Relaxed structures: CaScAsO

One point defect at a time was put into CaScAsO: As-on-Ca antisite; As-on-Sc antisite. The perfect cell has 32 atoms. Its lattice was held, and the atoms relaxed.

CaScAsO (Pmma), relaxed in r2SCAN+D3(BJ):
{"group": "Pmma", "cell": {"a": 6.091, "b": 4.022, "c": 6.627}, "sites": [["As", "2e", 0.25, 0, 0.7945], ["Ca", "2e", 0.25, 0, 0.3477], ["O", "2f", 0.25, 0.5, 0.2054], ["Sc", "2b", 0, 0.5, 0]]}

A neutral As-on-Ca antisite in CaScAsO (Pmma), 32-atom cell, relaxed in r2SCAN:
{"group": "Fmm2", "cell": {"a": 12.241, "b": 16.168, "c": 13.341}, "sites": [["As", "4a", 0, 0, 0.1622], ["As", "4a", 0, 0, 0.4798], ["As", "4a", 0, 0, 0.985], ["As", "8b", 0.25, 0.25, 0.2718], ["As", "8c", 0, 0.2483, 0.4779], ["As", "8d", 0.2382, 0, 0.7792], ["Ca", "4a", 0, 0, 0.7036], ["Ca", "8b", 0.25, 0.25, 0.0475], ["Ca", "8c", 0, 0.2498, 0.2018], ["Ca", "8d", 0.2412, 0, 0.0547], ["O", "8c", 0, 0.1245, 0.7774], ["O", "8c", 0, 0.1277, 0.2738], ["O", "16e", 0.2499, 0.1244, 0.9777], ["Sc", "16e", 0.1246, 0.1181, 0.3726], ["Sc", "16e", 0.1276, 0.1312, 0.875]]}

A neutral As-on-Ca antisite in CaScAsO (Pmma), 32-atom cell, relaxed in PBEsol:
{"group": "Fmm2", "cell": {"a": 12.14, "b": 15.983, "c": 13.292}, "sites": [["As", "4a", 0, 0, 0.1833], ["As", "4a", 0, 0, 0.4776], ["As", "4a", 0, 0, 0.9884], ["As", "8b", 0.25, 0.25, 0.2721], ["As", "8c", 0, 0.2462, 0.4754], ["As", "8d", 0.2393, 0, 0.7784], ["Ca", "4a", 0, 0, 0.7017], ["Ca", "8b", 0.25, 0.25, 0.0471], ["Ca", "8c", 0, 0.25, 0.7013], ["Ca", "8d", 0.2402, 0, 0.0548], ["O", "8c", 0, 0.1233, 0.2671], ["O", "8c", 0, 0.1243, 0.7759], ["O", "16e", 0.2492, 0.1242, 0.4777], ["Sc", "16e", 0.1254, 0.1191, 0.3721], ["Sc", "16e", 0.1259, 0.1285, 0.8764]]}

A neutral As-on-Ca antisite in CaScAsO (Pmma), 32-atom cell, relaxed in r2SCAN+D3(BJ):
{"group": "Fmm2", "cell": {"a": 12.181, "b": 16.088, "c": 13.253}, "sites": [["As", "4a", 0, 0, 0.1695], ["As", "4a", 0, 0, 0.4789], ["As", "4a", 0, 0, 0.9869], ["As", "8b", 0.25, 0.25, 0.2719], ["As", "8c", 0, 0.2474, 0.477], ["As", "8d", 0.2381, 0, 0.7791], ["Ca", "4a", 0, 0, 0.7022], ["Ca", "8b", 0.25, 0.25, 0.0481], ["Ca", "8c", 0, 0.2499, 0.7008], ["Ca", "8d", 0.2411, 0, 0.0556], ["O", "8c", 0, 0.1243, 0.7764], ["O", "8c", 0, 0.126, 0.2701], ["O", "16e", 0.2496, 0.1243, 0.4784], ["Sc", "16e", 0.1248, 0.1184, 0.3721], ["Sc", "16e", 0.1269, 0.1304, 0.8757]]}

A neutral As-on-Sc antisite in CaScAsO (Pmma), 32-atom cell, relaxed in r2SCAN:
{"group": "C2/m", "cell": {"a": 12.241, "b": 16.168, "c": 9.053, "beta": 132.54}, "sites": [["As", "2b", 0, 0.5, 0], ["As", "8j", 0.2264, 0.3738, 0.2063], ["As", "8j", 0.2279, 0.125, 0.2052], ["Ca", "8j", 0.0485, 0.3747, 0.3457], ["Ca", "8j", 0.0487, 0.1243, 0.3455], ["O", "4i", 0.0239, 0, 0.7972], ["O", "4i", 0.024, 0.5, 0.7863], ["O", "8j", 0.0235, 0.2492, 0.7964], ["Sc", "2a", 0, 0, 0], ["Sc", "4e", 0.25, 0.25, 0], ["Sc", "4g", 0, 0.2476, 0], ["Sc", "4i", 0.2481, 0.5, 0.0024]]}

A neutral As-on-Sc antisite in CaScAsO (Pmma), 32-atom cell, relaxed in PBEsol:
{"group": "C2/m", "cell": {"a": 12.14, "b": 15.983, "c": 9.001, "beta": 132.41}, "sites": [["As", "2b", 0, 0.5, 0], ["As", "8j", 0.2253, 0.3739, 0.2049], ["As", "8j", 0.2278, 0.1249, 0.2046], ["Ca", "8j", 0.0488, 0.3745, 0.3467], ["Ca", "8j", 0.0493, 0.1243, 0.347], ["O", "4i", 0.0233, 0, 0.7961], ["O", "4i", 0.0234, 0.5, 0.7851], ["O", "8j", 0.0229, 0.249, 0.7953], ["Sc", "2a", 0, 0, 0], ["Sc", "4e", 0.25, 0.25, 0], ["Sc", "4g", 0, 0.2474, 0], ["Sc", "4i", 0.2482, 0.5, 0.0022]]}

A neutral As-on-Sc antisite in CaScAsO (Pmma), 32-atom cell, relaxed in r2SCAN+D3(BJ):
{"group": "C2/m", "cell": {"a": 12.181, "b": 16.088, "c": 9.0, "beta": 132.59}, "sites": [["As", "2b", 0, 0.5, 0], ["As", "8j", 0.2262, 0.3738, 0.2062], ["As", "8j", 0.228, 0.1249, 0.2052], ["Ca", "8j", 0.0494, 0.3747, 0.3475], ["Ca", "8j", 0.0495, 0.1243, 0.3473], ["O", "4i", 0.0229, 0.5, 0.7846], ["O", "4i", 0.0231, 0, 0.7955], ["O", "8j", 0.0226, 0.2492, 0.7946], ["Sc", "2a", 0, 0, 0], ["Sc", "4e", 0.25, 0.25, 0], ["Sc", "4g", 0, 0.2476, 0], ["Sc", "4i", 0.248, 0.5, 0.0025]]}
